Relaxed structures: Au3In4Sb2

In Au3In4Sb2, one Au atom in 12 (next to 7 In and 1 Sb) was replaced by Ni or Zn. All runs used one cell of 36 atoms, in which the atoms and the lattice relaxed.

Au3In4Sb2 (P3m1), relaxed in r2SCAN+rVV10:
{"group": "P3m1", "cell": {"a": 4.643, "c": 11.7}, "sites": [["Au", "1a", 0, 0, 0.6677], ["Au", "1b", "1/3", "2/3", 0.3419], ["Au", "1c", "2/3", "1/3", 0.9895], ["In", "1a", 0, 0, 0.9074], ["In", "1b", "1/3", "2/3", 0.5927], ["In", "1c", "2/3", "1/3", 0.2453], ["In", "1c", "2/3", "1/3", 0.7486], ["Sb", "1a", 0, 0, 0.4233], ["Sb", "1b", "1/3", "2/3", 0.0836]]}

Au3In4Sb2 (P3m1), relaxed in HSE06:
{"group": "P3m1", "cell": {"a": 4.678, "c": 11.736}, "sites": [["Au", "1a", 0, 0, 0.0085], ["Au", "1b", "1/3", "2/3", 0.3333], ["Au", "1c", "2/3", "1/3", 0.6581], ["In", "1a", 0, 0, 0.2511], ["In", "1a", 0, 0, 0.7541], ["In", "1b", "1/3", "2/3", 0.0922], ["In", "1c", "2/3", "1/3", 0.4075], ["Sb", "1b", "1/3", "2/3", 0.5774], ["Sb", "1c", "2/3", "1/3", 0.9178]]}

Au3In4Sb2 (P3m1), relaxed in HISS:
{"group": "P3m1", "cell": {"a": 4.658, "c": 11.686}, "sites": [["Au", "1a", 0, 0, 0.6665], ["Au", "1b", "1/3", "2/3", 0.3424], ["Au", "1c", "2/3", "1/3", 0.991], ["In", "1a", 0, 0, 0.9071], ["In", "1b", "1/3", "2/3", 0.5934], ["In", "1c", "2/3", "1/3", 0.2458], ["In", "1c", "2/3", "1/3", 0.7488], ["Sb", "1a", 0, 0, 0.4227], ["Sb", "1b", "1/3", "2/3", 0.0823]]}

Ni substituting for Au (next to 7 In and 1 Sb) in Au3In4Sb2 (P3m1), 1 in 12, relaxed in r2SCAN:
{"group": "P3m1", "cell": {"a": 9.29, "c": 11.71}, "sites": [["Au", "1b", "1/3", "2/3", 0.9892], ["Au", "1c", "2/3", "1/3", 0.345], ["Au", "3d", 0.0011, 0.5005, 0.6667], ["Au", "3d", 0.1656, 0.3313, 0.3448], ["Au", "3d", 0.3312, 0.1656, 0.9873], ["In", "1a", 0, 0, 0.8927], ["In", "1b", "1/3", "2/3", 0.245], ["In", "1b", "1/3", "2/3", 0.7473], ["In", "1c", "2/3", "1/3", 0.5968], ["In", "3d", 0.1598, 0.3196, 0.5976], ["In", "3d", 0.3196, 0.1598, 0.7446], ["In", "3d", 0.3316, 0.1658, 0.2459], ["In", "3d", 0.5012, 0.0025, 0.9059], ["Ni", "1a", 0, 0, 0.6617], ["Sb", "1a", 0, 0, 0.439], ["Sb", "1c", "2/3", "1/3", 0.0838], ["Sb", "3d", 0.0014, 0.5007, 0.4246], ["Sb", "3d", 0.1655, 0.331, 0.0825]]}

Ni substituting for Au (next to 7 In and 1 Sb) in Au3In4Sb2 (P3m1), 1 in 12, relaxed in PBEsol:
{"group": "P3m1", "cell": {"a": 9.24, "c": 11.601}, "sites": [["Au", "1b", "1/3", "2/3", 0.9921], ["Au", "1c", "2/3", "1/3", 0.3423], ["Au", "3d", 0.001, 0.5005, 0.6666], ["Au", "3d", 0.1657, 0.3315, 0.3425], ["Au", "3d", 0.3313, 0.1657, 0.9901], ["In", "1a", 0, 0, 0.894], ["In", "1b", "1/3", "2/3", 0.2457], ["In", "1b", "1/3", "2/3", 0.7484], ["In", "1c", "2/3", "1/3", 0.5949], ["In", "3d", 0.1599, 0.3198, 0.596], ["In", "3d", 0.3192, 0.1596, 0.7452], ["In", "3d", 0.3317, 0.1659, 0.2467], ["In", "3d", 0.5012, 0.0024, 0.9067], ["Ni", "1a", 0, 0, 0.6617], ["Sb", "1a", 0, 0, 0.4374], ["Sb", "1c", "2/3", "1/3", 0.0832], ["Sb", "3d", 0.0014, 0.5007, 0.4239], ["Sb", "3d", 0.1656, 0.3312, 0.0823]]}

Ni substituting for Au (next to 7 In and 1 Sb) in Au3In4Sb2 (P3m1), 1 in 12, relaxed in r2SCAN+rVV10:
{"group": "P3m1", "cell": {"a": 9.239, "c": 11.641}, "sites": [["Au", "1b", "1/3", "2/3", 0.9897], ["Au", "1c", "2/3", "1/3", 0.345], ["Au", "3d", 0.0012, 0.5006, 0.6667], ["Au", "3d", 0.1655, 0.3309, 0.3442], ["Au", "3d", 0.3312, 0.1656, 0.9875], ["In", "1a", 0, 0, 0.8924], ["In", "1b", "1/3", "2/3", 0.2451], ["In", "1b", "1/3", "2/3", 0.7473], ["In", "1c", "2/3", "1/3", 0.5973], ["In", "3d", 0.1599, 0.3198, 0.5978], ["In", "3d", 0.3199, 0.1599, 0.7444], ["In", "3d", 0.3318, 0.1659, 0.2458], ["In", "3d", 0.5011, 0.0023, 0.9058], ["Ni", "1a", 0, 0, 0.6618], ["Sb", "1a", 0, 0, 0.4384], ["Sb", "1c", "2/3", "1/3", 0.0843], ["Sb", "3d", 0.0016, 0.5008, 0.4244], ["Sb", "3d", 0.1654, 0.3309, 0.083]]}

Ni substituting for Au (next to 7 In and 1 Sb) in Au3In4Sb2 (P3m1), 1 in 12, relaxed in HSE06:
{"group": "P3m1", "cell": {"a": 9.305, "c": 11.683}, "sites": [["Au", "1b", "1/3", "2/3", 0.9913], ["Au", "1c", "2/3", "1/3", 0.3435], ["Au", "3d", 0.0012, 0.5006, 0.6655], ["Au", "3d", 0.1657, 0.3315, 0.3445], ["Au", "3d", 0.3317, 0.1659, 0.9896], ["In", "1a", 0, 0, 0.8932], ["In", "1b", "1/3", "2/3", 0.2457], ["In", "1b", "1/3", "2/3", 0.7476], ["In", "1c", "2/3", "1/3", 0.596], ["In", "3d", 0.1594, 0.3189, 0.5974], ["In", "3d", 0.3201, 0.16, 0.7452], ["In", "3d", 0.3311, 0.1656, 0.2464], ["In", "3d", 0.5011, 0.0023, 0.9058], ["Ni", "1a", 0, 0, 0.6619], ["Sb", "1a", 0, 0, 0.4386], ["Sb", "1c", "2/3", "1/3", 0.0827], ["Sb", "3d", 0.0012, 0.5006, 0.4239], ["Sb", "3d", 0.1656, 0.3311, 0.0815]]}

Ni substituting for Au (next to 7 In and 1 Sb) in Au3In4Sb2 (P3m1), 1 in 12, relaxed in HISS:
{"group": "P3m1", "cell": {"a": 9.265, "c": 11.618}, "sites": [["Au", "1b", "1/3", "2/3", 0.9917], ["Au", "1c", "2/3", "1/3", 0.3436], ["Au", "3d", 0.0013, 0.5006, 0.6648], ["Au", "3d", 0.1655, 0.3309, 0.3455], ["Au", "3d", 0.3318, 0.1659, 0.9892], ["In", "1a", 0, 0, 0.8919], ["In", "1b", "1/3", "2/3", 0.2464], ["In", "1b", "1/3", "2/3", 0.7468], ["In", "1c", "2/3", "1/3", 0.5978], ["In", "3d", 0.1592, 0.3185, 0.5993], ["In", "3d", 0.3208, 0.1604, 0.7448], ["In", "3d", 0.3306, 0.1653, 0.2461], ["In", "3d", 0.5009, 0.0018, 0.905], ["Ni", "1a", 0, 0, 0.6622], ["Sb", "1a", 0, 0, 0.439], ["Sb", "1c", "2/3", "1/3", 0.0825], ["Sb", "3d", 0.0009, 0.5005, 0.4233], ["Sb", "3d", 0.1655, 0.3311, 0.0812]]}

Zn substituting for Au (next to 7 In and 1 Sb) in Au3In4Sb2 (P3m1), 1 in 12, relaxed in r2SCAN:
{"group": "P3m1", "cell": {"a": 9.325, "c": 11.779}, "sites": [["Au", "1b", "1/3", "2/3", 0.9875], ["Au", "1c", "2/3", "1/3", 0.3445], ["Au", "3d", 0.167, 0.334, 0.3407], ["Au", "3d", 0.3344, 0.1672, 0.9901], ["Au", "3d", 0.5002, 0.0004, 0.6677], ["In", "1a", 0, 0, 0.9063], ["In", "1b", "1/3", "2/3", 0.2444], ["In", "1b", "1/3", "2/3", 0.7476], ["In", "1c", "2/3", "1/3", 0.5937], ["In", "3d", 0.1658, 0.3316, 0.5922], ["In", "3d", 0.3305, 0.1652, 0.7489], ["In", "3d", 0.3326, 0.1663, 0.2459], ["In", "3d", 0.5005, 0.001, 0.907], ["Sb", "1a", 0, 0, 0.4257], ["Sb", "1c", "2/3", "1/3", 0.0862], ["Sb", "3d", 0.0005, 0.5002, 0.4239], ["Sb", "3d", 0.167, 0.3341, 0.0829], ["Zn", "1a", 0, 0, 0.666]]}

Zn substituting for Au (next to 7 In and 1 Sb) in Au3In4Sb2 (P3m1), 1 in 12, relaxed in PBEsol:
{"group": "P3m1", "cell": {"a": 9.285, "c": 11.639}, "sites": [["Au", "1b", "1/3", "2/3", 0.9904], ["Au", "1c", "2/3", "1/3", 0.3421], ["Au", "3d", 0.1668, 0.3337, 0.3392], ["Au", "3d", 0.3337, 0.1669, 0.993], ["Au", "3d", 0.5002, 0.0004, 0.6674], ["In", "1a", 0, 0, 0.9067], ["In", "1b", "1/3", "2/3", 0.2455], ["In", "1b", "1/3", "2/3", 0.748], ["In", "1c", "2/3", "1/3", 0.5925], ["In", "3d", 0.1656, 0.3312, 0.5917], ["In", "3d", 0.3308, 0.1654, 0.7493], ["In", "3d", 0.3329, 0.1664, 0.2467], ["In", "3d", 0.5005, 0.0011, 0.9081], ["Sb", "1a", 0, 0, 0.424], ["Sb", "1c", "2/3", "1/3", 0.0845], ["Sb", "3d", 0.0006, 0.5003, 0.4225], ["Sb", "3d", 0.167, 0.3341, 0.0822], ["Zn", "1a", 0, 0, 0.666]]}

Zn substituting for Au (next to 7 In and 1 Sb) in Au3In4Sb2 (P3m1), 1 in 12, relaxed in r2SCAN+rVV10:
{"group": "P3m1", "cell": {"a": 9.271, "c": 11.714}, "sites": [["Au", "1b", "1/3", "2/3", 0.9878], ["Au", "1c", "2/3", "1/3", 0.3441], ["Au", "3d", 0.167, 0.3339, 0.3404], ["Au", "3d", 0.3341, 0.1671, 0.9901], ["Au", "3d", 0.5002, 0.0003, 0.6678], ["In", "1a", 0, 0, 0.9056], ["In", "1b", "1/3", "2/3", 0.2441], ["In", "1b", "1/3", "2/3", 0.7479], ["In", "1c", "2/3", "1/3", 0.5937], ["In", "3d", 0.1656, 0.3312, 0.5924], ["In", "3d", 0.3304, 0.1652, 0.7489], ["In", "3d", 0.3327, 0.1663, 0.2457], ["In", "3d", 0.5005, 0.001, 0.9069], ["Sb", "1a", 0, 0, 0.4258], ["Sb", "1c", "2/3", "1/3", 0.0866], ["Sb", "3d", 0.0006, 0.5003, 0.424], ["Sb", "3d", 0.167, 0.3339, 0.0833], ["Zn", "1a", 0, 0, 0.6662]]}

Zn substituting for Au (next to 7 In and 1 Sb) in Au3In4Sb2 (P3m1), 1 in 12, relaxed in HSE06:
{"group": "P3m1", "cell": {"a": 9.358, "c": 11.726}, "sites": [["Au", "1b", "1/3", "2/3", 0.9898], ["Au", "1c", "2/3", "1/3", 0.3431], ["Au", "3d", 0.1672, 0.3344, 0.3403], ["Au", "3d", 0.3339, 0.167, 0.9927], ["Au", "3d", 0.5003, 0.0006, 0.6671], ["In", "1a", 0, 0, 0.9071], ["In", "1b", "1/3", "2/3", 0.2455], ["In", "1b", "1/3", "2/3", 0.7482], ["In", "1c", "2/3", "1/3", 0.5932], ["In", "3d", 0.1665, 0.333, 0.5919], ["In", "3d", 0.3313, 0.1656, 0.7493], ["In", "3d", 0.3328, 0.1664, 0.2467], ["In", "3d", 0.5005, 0.001, 0.9078], ["Sb", "1a", 0, 0, 0.4226], ["Sb", "1c", "2/3", "1/3", 0.0843], ["Sb", "3d", 0.0003, 0.5001, 0.423], ["Sb", "3d", 0.1673, 0.3346, 0.082], ["Zn", "1a", 0, 0, 0.6636]]}

Zn substituting for Au (next to 7 In and 1 Sb) in Au3In4Sb2 (P3m1), 1 in 12, relaxed in HISS:
{"group": "P3m1", "cell": {"a": 9.317, "c": 11.676}, "sites": [["Au", "1b", "1/3", "2/3", 0.9895], ["Au", "1c", "2/3", "1/3", 0.3429], ["Au", "3d", 0.1673, 0.3346, 0.3413], ["Au", "3d", 0.3336, 0.1668, 0.9921], ["Au", "3d", 0.5003, 0.0006, 0.6667], ["In", "1a", 0, 0, 0.9058], ["In", "1b", "1/3", "2/3", 0.2454], ["In", "1b", "1/3", "2/3", 0.748], ["In", "1c", "2/3", "1/3", 0.5939], ["In", "3d", 0.1664, 0.3328, 0.5933], ["In", "3d", 0.3312, 0.1656, 0.7489], ["In", "3d", 0.3325, 0.1663, 0.2467], ["In", "3d", 0.5004, 0.0008, 0.907], ["Sb", "1a", 0, 0, 0.4228], ["Sb", "1c", "2/3", "1/3", 0.0841], ["Sb", "3d", 0.0001, 0.5001, 0.4232], ["Sb", "3d", 0.1672, 0.3344, 0.0824], ["Zn", "1a", 0, 0, 0.663]]}
